Relaxed structures: SnSiGe2

One point defect at a time was put into SnSiGe2: Ge vacancy (site 6 of 6); Li interstitial. The perfect cell has 24 atoms. Its lattice was held, and the atoms relaxed.

A neutral Ge vacancy (site 6 of 6) in SnSiGe2 (Pm), 24-atom cell, relaxed in PBEsol (GPAW):
23
Lattice="0 0 -8.2317 -0.0127 7.1442 -4.1159 10.0583 0.0006 4.1159" pbc="T T T"
Si 3.205 6 -10.29
Ge 2.399 7.078 -8.223
Si 10.021 7.115 -8.222
Sn 3.219 2.489 -7.926
Sn 0.55 3.474 -6.174
Si 3.23 5.962 -6.174
Ge 5.697 6.08 -6.174
Sn 3.219 2.489 -4.421
Ge 5.915 2.248 -4.164
Sn 6.674 4.766 -4.081
Ge 2.399 7.078 -4.124
Si 10.021 7.115 -4.125
Ge 9.326 4.83 -4.013
Ge 9.21 1.1 -2.058
Si 6.686 1.178 -2.058
Sn 0.014 3.568 -2.058
Ge 2.646 3.645 -2.058
Ge 5.647 6.1 -2.058
Ge 9.326 4.83 -0.103
Ge 5.915 2.248 0.049
Sn 6.674 4.766 -0.035
Ge 9.21 1.048 2.058
Si 6.754 1.123 2.058

A neutral Li interstitial in SnSiGe2 (Pm), 24-atom cell, relaxed in PBEsol (GPAW):
25
Lattice="0 0 -8.2317 -0.0127 7.1442 -4.1159 10.0583 0.0006 4.1159" pbc="T T T"
Si 3.231 5.986 -10.29
Sn 6.625 4.86 -8.178
Ge 2.393 7.033 -8.241
Si 10.04 7.141 -8.218
Sn 0.003 3.555 -6.174
Sn 9.994 3.55 -6.174
Ge 2.625 3.711 -6.174
Si 3.225 6.031 -6.174
Ge 5.634 6.179 -6.174
Ge 6.105 2.231 -4.16
Sn 6.625 4.86 -4.169
Sn 3.438 2.309 -4.148
Ge 9.224 4.909 -4.105
Ge 2.393 7.033 -4.107
Si 10.04 7.141 -4.13
Ge 9.224 1.043 -2.058
Si 6.799 1.148 -2.058
Li 5.165 3.517 -2.058
Ge 2.555 3.658 -2.058
Ge 5.665 6.135 -2.058
Ge 6.105 2.231 0.044
Sn 3.438 2.309 0.032
Ge 9.224 4.909 -0.011
Ge 9.251 1.01 2.058
Si 6.829 1.098 2.058
